CdHgSnS4 (I-4)

This crystal was modelled from CdHgSnTe4 (I-4; itself made from HgGa2S4 by substitution) by replacing Te by S.

How was it computed?
Quantum ESPRESSO relaxed the cell in PBEsol, with GBRV 1.5 ultrasoft PBEsol pseudopotentials, cutoffs of 60 Ry for the orbitals and 480 Ry for the density, and Gaussian smearing of 0.02 eV. That geometry also served for the hybrid PBE0 (PySCF). A copy was also relaxed with the machine-learned potential PET-OMat-S.

Computing times, on virtual CPUs of a shared server
Method | k-points | One run
PBEsol (Quantum ESPRESSO) | 6×6×6 | 3.2 min on 6 CPUs
GLLB-SC (GPAW) | 6×6×6 | not given
PBE0 (PySCF) | 3×3×3 | not given
PET-OMat-S | n/a | under 1 s on 1 CPU
One run is the wall time to compute the 7-atom cell from scratch, at fixed geometry with those k-points, plus any analysis of its bands, orbitals and charges, which differs between methods.

Spin-orbit coupling is left out of the properties listed below, though the crystal holds Hg. The formation energy's elemental references include the S8 molecule.

Where are the atoms?
The crystal is tetragonal (I-4). Its primitive cell in extended XYZ format, in Å:
7
Lattice="-2.7794 2.7794 5.5832 2.7794 -2.7794 5.5832 2.7794 2.7794 -5.5832" pbc="T T T"
Cd 2.779 0 2.792
Sn 0 0 5.583
S 1.298 3.955 1.506
S 1.176 1.481 4.077
S 1.604 1.298 -1.506
S 1.481 -1.176 7.09
Hg 0 0 0

Cd has 4 S at 2.53 Å; Sn has 4 S at 2.42 Å; Hg has 4 S at 2.55 Å.

What does the calculation predict?
Band gap (eV): PBEsol gives 0.90, PBE0 gives 2.59
Formation energy (eV/atom): PBEsol gives −0.382, PET-OMat-S gives −0.363
Volume per atom (Å³): PBEsol gives 24.65, PET-OMat-S gives 26.87
Bulk modulus (GPa): PET-OMat-S gives 27

In PBEsol the gap is direct; the valence edge is mainly S p.

What is known of its stability?
At 0 K, local-orbital PBE in the program CP2K finds no imaginary vibration at the zone centre.